Relaxed structures: CsRbNa2S2

In CsRbNa2S2, a fraction x of the S atoms was replaced by Se. Every composition used one cell of 12 atoms with 4 of these sites, and the atoms and the lattice relaxed.

CsRbNa2S2 (P4mm), relaxed in HSE06 (VASP):
{"group": "P4mm", "cell": {"a": 4.758, "c": 7.76}, "sites": [["Cs", "1b", 0.5, 0.5, 0.9974], ["Na", "2c", 0, 0.5, 0.6443], ["Rb", "1a", 0, 0, 0.3], ["S", "1a", 0, 0, 0.8418], ["S", "1b", 0.5, 0.5, 0.445]]}

CsRbNa2S2 (P4mm), relaxed in PBEsol (GPAW):
{"group": "P4mm", "cell": {"a": 4.699, "c": 7.691}, "sites": [["Cs", "1b", 0.5, 0.5, 0.999], ["Na", "2c", 0, 0.5, 0.6444], ["Rb", "1a", 0, 0, 0.2968], ["S", "1a", 0, 0, 0.8458], ["S", "1b", 0.5, 0.5, 0.4423]]}

Cs2Rb2Na4SeS3 (I4mm), relaxed in PBEsol (GPAW):
{"group": "I4mm", "cell": {"a": 6.705, "c": 15.541}, "sites": [["Cs", "2a", 0, 0, 0.5], ["Cs", "2a", 0, 0, 0.9956], ["Na", "8c", 0.2466, 0.2466, 0.8239], ["Rb", "4b", 0, 0.5, 0.1473], ["S", "2a", 0, 0, 0.7225], ["S", "4b", 0, 0.5, 0.423], ["Se", "2a", 0, 0, 0.2184]]}

Cs2Rb2Na4SeS3 (I4mm), relaxed in r2SCAN (VASP):
{"group": "I4mm", "cell": {"a": 6.779, "c": 15.615}, "sites": [["Cs", "2a", 0, 0, 0.5002], ["Cs", "2a", 0, 0, 0.9947], ["Na", "8c", 0.2472, 0.2472, 0.8237], ["Rb", "4b", 0, 0.5, 0.1485], ["S", "2a", 0, 0, 0.7253], ["S", "4b", 0, 0.5, 0.4201], ["Se", "2a", 0, 0, 0.2204]]}

CsRbNa2SeS (Imm2), relaxed in PBEsol (GPAW):
{"group": "Imm2", "cell": {"a": 6.773, "b": 6.789, "c": 15.642}, "sites": [["Cs", "2a", 0, 0, 0.0011], ["Cs", "2a", 0, 0, 0.4964], ["Na", "8e", 0.2497, 0.2574, 0.8222], ["Rb", "2b", 0, 0.5, 0.148], ["Rb", "2b", 0, 0.5, 0.6499], ["S", "2a", 0, 0, 0.2229], ["S", "2b", 0, 0.5, 0.9216], ["Se", "2a", 0, 0, 0.7186], ["Se", "2b", 0, 0.5, 0.4252]]}

Cs2Rb2Na4Se3S (I4mm), relaxed in PBEsol (GPAW):
{"group": "I4mm", "cell": {"a": 6.846, "c": 15.76}, "sites": [["Cs", "2a", 0, 0, 0.0021], ["Cs", "2a", 0, 0, 0.4974], ["Na", "8c", 0.2463, 0.2463, 0.3206], ["Rb", "4b", 0, 0.5, 0.15], ["S", "2a", 0, 0, 0.2231], ["Se", "2a", 0, 0, 0.7188], ["Se", "4b", 0, 0.5, 0.4245]]}

Cs2Rb2Na4Se3S (I4mm), relaxed in r2SCAN (VASP):
{"group": "I4mm", "cell": {"a": 6.919, "c": 15.846}, "sites": [["Cs", "2a", 0, 0, 0.0019], ["Cs", "2a", 0, 0, 0.4968], ["Na", "8c", 0.2463, 0.2463, 0.3208], ["Rb", "4b", 0, 0.5, 0.1507], ["S", "2a", 0, 0, 0.2255], ["Se", "2a", 0, 0, 0.7208], ["Se", "4b", 0, 0.5, 0.4216]]}

CsRbNa2Se2 (P4mm), relaxed in HSE06 (VASP):
{"group": "P4mm", "cell": {"a": 4.94, "c": 8.029}, "sites": [["Cs", "1b", 0.5, 0.5, 0.9949], ["Na", "2c", 0, 0.5, 0.6444], ["Rb", "1a", 0, 0, 0.3012], ["Se", "1a", 0, 0, 0.8452], ["Se", "1b", 0.5, 0.5, 0.4424]]}

CsRbNa2Se2 (P4mm), relaxed in PBEsol (GPAW):
{"group": "P4mm", "cell": {"a": 4.877, "c": 7.964}, "sites": [["Cs", "1b", 0.5, 0.5, 0.9962], ["Na", "2c", 0, 0.5, 0.6446], ["Rb", "1a", 0, 0, 0.2986], ["Se", "1a", 0, 0, 0.8491], ["Se", "1b", 0.5, 0.5, 0.4396]]}
